Relaxed structures: KAsS3

In KAsS3, one S atom in 18 (2-fold site) was replaced by Cl or Se. All runs used one cell of 30 atoms, in which the atoms and the lattice relaxed.

KAsS3 (P1), relaxed in HSE06:
30
Lattice="4.6108 7.9035 0.0111 6.0116 0.0007 -7.679 -7.8241 0.0029 -7.7172" pbc="T T T"
S 2.63 6.774 -12.079
S -0.56 0.317 -11.933
S 0.147 4.269 -11.154
S 4.759 4.268 -11.142
S -3.044 2.823 -11.011
S 1.568 2.822 -10.998
As -1.565 3.927 -9.593
As 3.046 3.927 -9.58
K 1.399 7.897 -9.082
K 6.011 7.896 -9.07
S -5.459 2.388 -8.305
S -0.847 2.387 -8.292
S 3.765 2.386 -8.279
S -0.966 6.338 -7.107
S 3.646 6.338 -7.095
S 8.257 6.337 -7.082
K -3.216 3.946 -6.317
K 1.396 3.945 -6.304
K 6.008 3.944 -6.291
As -0.248 7.878 -5.805
As 4.364 7.877 -5.792
As 8.976 7.877 -5.779
S 1.23 6.772 -4.388
S 5.842 6.772 -4.375
S -1.96 0.315 -4.242
S 2.652 0.315 -4.229
S 3.36 4.267 -3.45
S 0.168 2.82 -3.306
As 1.647 3.925 -1.889
K 4.611 7.895 -1.378

KAsS3 (started in P1), relaxed in PBEsol:
{"group": "P2_1", "cell": {"a": 4.606, "b": 7.392, "c": 7.652, "beta": 100.21}, "sites": [["As", "2a", 0.2191, 0.0062, 0.7443], ["K", "2a", 0.4425, 0.9827, 0.3165], ["S", "2a", 0.0046, 0.7925, 0.579], ["S", "2a", 0.0894, 0.5561, 0.0439], ["S", "2a", 0.3997, 0.3561, 0.0662]]}

KAsS3 (P1), relaxed in r2SCAN:
30
Lattice="4.6293 7.6506 0.0549 5.9642 -0.0002 -7.587 -7.9264 0.0014 -7.7531" pbc="T T T"
S 2.539 6.555 -11.981
S -0.674 0.353 -11.84
S 0.046 4.179 -11.143
S 4.676 4.178 -11.087
S -3.168 2.73 -11.002
S 1.462 2.729 -10.946
As -1.684 3.838 -9.56
As 2.946 3.837 -9.505
K 1.333 7.581 -9.04
K 5.963 7.581 -8.985
S -5.581 2.287 -8.336
S -0.95 2.286 -8.281
S 3.68 2.286 -8.225
S -1.013 6.111 -7.06
S 3.617 6.111 -7.005
S 8.248 6.11 -6.95
K -3.298 3.757 -6.301
K 1.333 3.756 -6.246
K 5.963 3.755 -6.19
As -4.908 0.012 -5.836
As -0.278 0.011 -5.78
As 4.353 0.011 -5.725
S 1.205 6.554 -4.339
S 5.835 6.554 -4.283
S -2.008 0.353 -4.197
S 2.622 0.352 -4.142
S 3.342 4.178 -3.445
S 0.128 2.729 -3.304
As 1.612 3.837 -1.862
K 4.629 7.58 -1.342

KAsS3 (P1), relaxed in r2SCAN+D3(BJ):
30
Lattice="4.6027 7.4446 0.0672 5.9075 0.0004 -7.4911 -7.9009 0.0007 -7.6946" pbc="T T T"
S 2.495 6.379 -11.85
S -0.7 0.388 -11.709
S 0.012 4.111 -11.035
S 4.615 4.11 -10.967
S -3.183 2.657 -10.896
S 1.419 2.657 -10.828
As -1.711 3.764 -9.456
As 2.891 3.763 -9.388
K 1.3 7.325 -8.949
K 5.903 7.325 -8.881
S -5.573 2.201 -8.265
S -0.97 2.201 -8.197
S 3.633 2.201 -8.129
S -1.023 5.923 -6.989
S 3.579 5.923 -6.922
S 8.182 5.923 -6.854
K -3.295 3.603 -6.238
K 1.308 3.603 -6.17
K 5.911 3.603 -6.102
As -4.885 0.041 -5.798
As -0.282 0.041 -5.73
As 4.321 0.041 -5.662
S 1.19 6.379 -4.291
S -2.005 0.387 -4.15
S 5.793 6.379 -4.223
S 2.598 0.387 -4.083
S 3.31 4.11 -3.408
S 0.115 2.657 -3.269
As 1.587 3.763 -1.829
K 4.598 7.325 -1.322

Cl substituting for S (2-fold site) in KAsS3 (P1), 1 in 18, spin-polarized, relaxed in HSE06:
30
Lattice="4.7835 8.2075 -0.1258 6.1658 0.1809 -7.8585 -7.7223 -0.1096 -7.6533" pbc="T T T"
As 1.438 7.733 -13.358
Cl -0.096 1.128 -13.146
S 2.702 6.669 -12.033
S 5.012 4.443 -11.342
S -2.791 2.829 -11.167
S 0.338 4.431 -11.104
S 1.823 3.039 -11.032
As 3.337 4.187 -9.709
As -1.406 3.941 -9.646
K -2.945 0.049 -9.254
K 1.659 0.301 -9.117
S -5.086 2.473 -8.387
S -0.67 2.41 -8.332
S 4.043 2.676 -8.347
S -0.569 6.468 -7.41
S 8.493 6.698 -7.387
S 3.745 6.672 -7.127
K 1.596 4.138 -6.437
K 6.335 4.249 -6.439
K -2.991 4.073 -6.328
As 0.318 8.093 -6.349
As 4.426 8.209 -5.816
S 1.262 7.089 -4.501
S 5.935 7.151 -4.379
S 2.598 0.375 -4.287
S -2.057 0.263 -4.074
S 3.498 4.37 -3.68
S 0.299 2.849 -3.312
As 1.833 4.059 -2.047
K 0.108 0.196 -1.14

Cl substituting for S (2-fold site) in KAsS3 (P1), 1 in 18, spin-polarized, relaxed in PBEsol:
30
Lattice="4.6474 7.5415 0.085 5.9975 -0.0346 -7.6219 -7.7579 -0.1483 -7.6189" pbc="T T T"
As 1.237 7.148 -13.123
Cl -0.256 0.775 -12.597
S 2.28 5.87 -11.644
S 4.759 4.074 -11.059
S 0.219 4.018 -10.989
S -2.931 2.563 -10.934
S 1.626 2.59 -10.667
As -1.558 3.675 -9.388
As 3.128 3.789 -9.349
K 1.535 7.393 -9.049
K 6.028 7.388 -8.86
S -5.223 2.107 -8.269
S -0.815 2.083 -8.15
S 3.895 2.208 -8.104
S -0.768 5.722 -7.06
S 8.207 5.945 -7.021
S 3.526 5.965 -6.854
K 6.119 3.655 -6.19
K -3.206 3.537 -6.101
K 1.461 3.463 -6.15
As 0.145 7.35 -6.005
As -0.33 -0.044 -5.656
S 2.542 0.41 -4.211
S 1.211 6.395 -4.169
S -2.045 0.341 -4.068
S 5.811 6.437 -4.096
S 3.399 4.144 -3.552
S 0.182 2.655 -3.217
As 1.723 3.812 -1.88
K 4.676 7.494 -1.162

Cl substituting for S (2-fold site) in KAsS3 (P1), 1 in 18, spin-polarized, relaxed in r2SCAN:
30
Lattice="4.7314 7.8402 0.0605 6.014 0.0462 -7.6925 -7.8751 -0.142 -7.7634" pbc="T T T"
As 1.201 7.415 -13.306
Cl -0.294 0.973 -12.851
S 2.359 6.246 -11.895
S 4.772 4.199 -11.192
S -3.007 2.673 -11.122
S 0.154 4.189 -11.077
S 1.595 2.782 -10.825
As -1.641 3.787 -9.561
As 3.117 3.944 -9.5
K 1.557 7.739 -9.222
K 1.408 0.005 -9.028
S -5.357 2.252 -8.441
S -0.912 2.229 -8.286
S 3.85 2.4 -8.2
S -0.757 6.074 -7.191
S 8.325 6.266 -7.104
S 3.638 6.276 -6.958
K 1.427 3.742 -6.258
K 6.167 3.916 -6.251
K -3.257 3.716 -6.244
As 0.167 7.691 -6.153
As 4.351 7.807 -5.65
S 1.185 6.699 -4.316
S 2.54 0.385 -4.234
S 5.857 6.756 -4.177
S -2.106 0.276 -4.102
S 3.429 4.23 -3.596
S 0.196 2.728 -3.281
As 1.729 3.909 -1.951
K 0.044 0.025 -1.218

Cl substituting for S (2-fold site) in KAsS3 (P1), 1 in 18, spin-polarized, relaxed in r2SCAN+D3(BJ):
30
Lattice="4.6602 7.5731 0.1164 5.9038 -0.0008 -7.5854 -7.8618 -0.1313 -7.7574" pbc="T T T"
As 1.095 7.228 -13.24
Cl -0.389 0.894 -12.644
S 2.205 6.006 -11.791
S 4.633 4.087 -11.061
S -3.058 2.579 -11.029
S 0.085 4.083 -11.011
S 1.495 2.661 -10.698
As -1.72 3.704 -9.474
As 2.993 3.821 -9.361
K 1.435 7.409 -9.109
K 5.96 7.461 -8.845
S -5.409 2.136 -8.403
S -0.986 2.132 -8.227
S 3.739 2.253 -8.105
S -0.83 5.817 -7.081
S 8.164 6.001 -6.967
S 3.538 6.027 -6.865
K -3.318 3.524 -6.191
K 1.358 3.517 -6.168
K 6.022 3.704 -6.155
As 0.097 7.431 -6.047
As -0.379 -0.018 -5.685
S 2.509 0.414 -4.198
S 1.139 6.451 -4.227
S -2.098 0.316 -4.09
S 5.775 6.501 -4.104
S 3.366 4.116 -3.545
S 0.148 2.65 -3.24
As 1.672 3.805 -1.895
K 4.685 7.51 -1.141

Se substituting for S (2-fold site) in KAsS3 (P1), 1 in 18, relaxed in HSE06:
30
Lattice="4.6324 7.9332 0.0062 6.0517 -0.002 -7.6781 -7.8529 0.0024 -7.6974" pbc="T T T"
S 2.599 6.778 -12.07
Se -0.536 0.423 -11.88
S 0.154 4.291 -11.135
S 4.797 4.267 -11.144
S -3.055 2.837 -10.995
S 1.58 2.845 -11.006
As -1.562 3.933 -9.579
As 3.081 3.935 -9.585
K 1.416 7.933 -9.079
K 1.454 0.003 -9.029
S -5.48 2.391 -8.285
S -0.844 2.388 -8.282
S 3.791 2.395 -8.28
S -0.931 6.345 -7.109
S 8.282 6.35 -7.093
S 3.662 6.359 -7.085
K -3.226 3.985 -6.322
K 1.415 3.957 -6.305
K 6.043 3.961 -6.29
As -0.16 7.888 -5.838
As 4.386 7.894 -5.782
As 8.997 7.891 -5.786
S 1.266 6.778 -4.383
S 5.867 6.792 -4.367
S -1.951 0.291 -4.211
S 2.65 0.313 -4.234
S 3.372 4.279 -3.441
S 0.169 2.824 -3.308
As 1.653 3.929 -1.888
K 0.016 0.002 -1.365

Se substituting for S (2-fold site) in KAsS3 (P1), 1 in 18, relaxed in PBEsol:
30
Lattice="4.626 7.406 0.0118 6.029 0.0005 -7.5131 -7.8548 0.0038 -7.5545" pbc="T T T"
S 2.595 6.304 -11.801
Se -0.546 0.502 -11.564
S 4.766 4.113 -10.954
S 0.125 4.149 -10.949
S -3.09 2.644 -10.814
S 1.528 2.668 -10.818
As -1.593 3.747 -9.374
As 3.049 3.752 -9.37
K 1.382 7.276 -8.926
K 6.062 7.286 -8.857
S -5.457 2.161 -8.144
S -0.828 2.162 -8.137
S 3.799 2.171 -8.121
S -0.972 5.854 -6.95
S 3.614 5.873 -6.923
S 8.239 5.861 -6.924
K -3.218 3.587 -6.179
K 1.412 3.57 -6.147
K 6.035 3.581 -6.13
As -4.796 0.03 -5.744
As -0.249 0.046 -5.69
As 4.369 0.033 -5.679
S 1.28 6.33 -4.262
S 5.873 6.347 -4.248
S -1.957 0.406 -4.087
S 2.645 0.423 -4.103
S 3.358 4.117 -3.416
S 0.137 2.635 -3.269
As 1.64 3.74 -1.834
K 4.629 7.281 -1.355

Se substituting for S (2-fold site) in KAsS3 (P1), 1 in 18, relaxed in r2SCAN:
30
Lattice="4.6524 7.6727 0.0545 6.0047 -0.006 -7.5883 -7.9554 -0.0043 -7.7363" pbc="T T T"
S 2.508 6.533 -11.989
Se -0.648 0.439 -11.793
S 0.048 4.206 -11.108
S 4.714 4.173 -11.088
S -3.182 2.738 -10.984
S 1.473 2.757 -10.95
As -1.686 3.835 -9.538
As 2.985 3.845 -9.505
K 1.348 7.592 -9.046
K 6.041 7.604 -8.945
S -5.605 2.277 -8.317
S -0.949 2.277 -8.269
S 3.711 2.292 -8.225
S -0.969 6.1 -7.063
S 3.639 6.124 -6.994
S 8.274 6.114 -6.965
K -3.305 3.77 -6.304
K 1.358 3.751 -6.238
K 6.003 3.763 -6.181
As -0.278 0.002 -5.77
As -0.19 7.656 -5.816
As 9.008 7.665 -5.68
S 1.243 6.554 -4.33
S 5.862 6.574 -4.275
S -2.003 0.336 -4.176
S 2.624 0.357 -4.158
S 3.353 4.191 -3.428
S 0.127 2.731 -3.303
As 1.615 3.836 -1.855
K 4.663 7.603 -1.326

Se substituting for S (2-fold site) in KAsS3 (P1), 1 in 18, relaxed in r2SCAN+D3(BJ):
30
Lattice="4.6256 7.4679 0.0687 5.946 -0.006 -7.4918 -7.9318 -0.0055 -7.681" pbc="T T T"
S 2.461 6.349 -11.863
Se -0.676 0.458 -11.654
S 0.01 4.139 -11.002
S 4.651 4.104 -10.972
S -3.199 2.664 -10.881
S 1.428 2.688 -10.833
As -1.717 3.762 -9.437
As 2.93 3.774 -9.389
K 1.312 7.335 -8.957
K 5.981 7.351 -8.841
S -5.6 2.191 -8.249
S -0.971 2.195 -8.186
S 3.663 2.211 -8.129
S -0.982 5.914 -6.99
S 3.598 5.941 -6.909
S 8.208 5.928 -6.868
K -3.305 3.613 -6.246
K 1.331 3.601 -6.162
K 5.947 3.614 -6.093
As -4.824 0.012 -5.831
As -0.285 0.034 -5.72
As 4.326 0.021 -5.672
S 1.226 6.381 -4.278
S 5.818 6.401 -4.214
S -2.003 0.372 -4.128
S 2.6 0.391 -4.099
S 3.319 4.122 -3.392
S 0.113 2.658 -3.268
As 1.589 3.762 -1.822
K 4.633 7.348 -1.305
